Orthorhombic BaCaIrAgN from first principles

BaCaIrAgN was built from Ba2IrAgN (P4/mmm) by replacing 50% of the Ba by Ca in an ordered pattern.

We optimised the atoms and lattice with plane-wave r2SCAN in our DFT code, keeping the symmetry. For comparison we relaxed it with the hybrid HSE06 (our DFT code) and PBEsol (our DFT code).

Computing times, on virtual CPUs of a shared AMD EPYC server
Method | k-points | One run
r2SCAN (our DFT code) | 6×6×6 | 1.8 min on 1 CPU
r2SCAN (VASP) | 6×6×6 | not given
PBEsol (our DFT code) | 6×6×6 | 70 s on 1 CPU
LAK (VASP) | 6×6×6 | not given
r2SCAN-L (VASP) | 6×6×6 | not given
HSE06 (our DFT code) | 6×6×6 | 2.6 min on 8 CPUs
One run is the wall time to compute the 10-atom cell from scratch, at fixed geometry with those k-points, plus any analysis of its bands, orbitals and charges, which differs between methods.

HSE06 tends to make a metal's bands too wide and its moments too large, so a GGA is often nearer to measurement. The density of states is a broadened average over interpolated bands, and can be 20% or more from the value at the Fermi level itself.

The crystal is orthorhombic (Imma). Its primitive cell in JSON:
{"lattice_angstrom": [[5.4519, 0.0662, 3.7675], [0.0662, 5.4519, 3.7675], [-5.4519, -0.0662, 3.7675]], "species": ["N", "N", "Ag", "Ag", "Ca", "Ca", "Ba", "Ba", "Ir", "Ir"], "fractional": [[0.25, 0.0213, 0.2287], [0.75, 0.9787, 0.7713], [0.0, 0.5, 0.5], [0.5, 0.5, 0.0], [0.0, 0.5, 0.0], [0.5, 0.0, 0.0], [0.5, 0.5, 0.5], [0.0, 0.0, 0.5], [0.0, 0.0, 0.0], [0.5, 0.0, 0.5]]}

Property | r2SCAN | HSE06 | PBEsol
Formation energy (eV/atom) | −0.537 | −0.446 | −0.490
Volume per atom (Å³) | 22.39 | 22.56 | 21.61
Bulk modulus (GPa) | n/a | n/a | 74
Density of states within 0.4 eV of E_F (states/eV per atom) | 0.37 | 0.34 | 0.38

It has no band gap in r2SCAN. It has none in HSE06 either. The machine-learned potential MACE-MPA-0 disagrees on the bulk modulus, giving 51 GPa. Local-orbital LDA in the program SIESTA disagrees on the formation energy, giving −0.685 eV/atom.

At 0 K, r2SCAN finds no imaginary vibration at the zone centre, though local-orbital LDA in the program SIESTA finds a vibration that is very soft or unstable. Its r2SCAN energy of mixing from Ba2IrAgN and Ca2IrAgN in the P4/mmm structure is +66 meV/atom.